Relaxed structures: CoGa

In CoGa, one Co atom in 16 was replaced by Na, Ta or Re. All runs used one cell of 32 atoms, in which the atoms and the lattice relaxed.

Na substituting for Co in CoGa (Pm-3m), 1 in 16, spin-polarized, relaxed in r2SCAN (VASP) (doubtful):
{"group": "Fm-3m", "cell": {"a": 11.502}, "sites": [["Co", "4b", 0, 0, 0.5], ["Co", "8c", 0.25, 0.25, 0.25], ["Co", "24d", 0, 0.25, 0.25], ["Co", "24e", 0, 0, 0.251], ["Ga", "32f", 0.1244, 0.1244, 0.3756], ["Ga", "32f", 0.1298, 0.1298, 0.1298], ["Na", "4a", 0, 0, 0]]}

Na substituting for Co in CoGa (Pm-3m), 1 in 16, spin-polarized, relaxed in PBEsol (VASP):
{"group": "Fm-3m", "cell": {"a": 11.45}, "sites": [["Co", "4b", 0, 0, 0.5], ["Co", "8c", 0.25, 0.25, 0.25], ["Co", "24d", 0, 0.25, 0.25], ["Co", "24e", 0, 0, 0.2511], ["Ga", "32f", 0.1238, 0.1238, 0.3762], ["Ga", "32f", 0.1292, 0.1292, 0.1292], ["Na", "4a", 0, 0, 0]]}

Ta substituting for Co in CoGa (Pm-3m), 1 in 16, spin-polarized, relaxed in r2SCAN (VASP) (doubtful):
{"group": "Fm-3m", "cell": {"a": 11.547}, "sites": [["Co", "4b", 0, 0, 0.5], ["Co", "8c", 0.25, 0.25, 0.25], ["Co", "24d", 0, 0.25, 0.25], ["Co", "24e", 0, 0, 0.2446], ["Ga", "32f", 0.1245, 0.1245, 0.3755], ["Ga", "32f", 0.1319, 0.1319, 0.1319], ["Ta", "4a", 0, 0, 0]]}

Ta substituting for Co in CoGa (Pm-3m), 1 in 16, spin-polarized, relaxed in PBEsol (VASP):
{"group": "Fm-3m", "cell": {"a": 11.483}, "sites": [["Co", "4b", 0, 0, 0.5], ["Co", "8c", 0.25, 0.25, 0.25], ["Co", "24d", 0, 0.25, 0.25], ["Co", "24e", 0, 0, 0.2455], ["Ga", "32f", 0.1238, 0.1238, 0.3762], ["Ga", "32f", 0.1316, 0.1316, 0.1316], ["Ta", "4a", 0, 0, 0]]}

Re substituting for Co in CoGa (Pm-3m), 1 in 16, relaxed in r2SCAN (VASP):
{"group": "Fm-3m", "cell": {"a": 11.445}, "sites": [["Co", "4b", 0, 0, 0.5], ["Co", "8c", 0.25, 0.25, 0.25], ["Co", "24d", 0, 0.25, 0.25], ["Co", "24e", 0, 0, 0.2536], ["Ga", "32f", 0.1247, 0.1247, 0.3753], ["Ga", "32f", 0.1274, 0.1274, 0.1274], ["Re", "4a", 0, 0, 0]]}

Re substituting for Co in CoGa (Pm-3m), 1 in 16, relaxed in PBEsol (VASP):
{"group": "Fm-3m", "cell": {"a": 11.426}, "sites": [["Co", "4b", 0, 0, 0.5], ["Co", "8c", 0.25, 0.25, 0.25], ["Co", "24d", 0, 0.25, 0.25], ["Co", "24e", 0, 0, 0.2529], ["Ga", "32f", 0.1247, 0.1247, 0.3753], ["Ga", "32f", 0.1277, 0.1277, 0.1277], ["Re", "4a", 0, 0, 0]]}
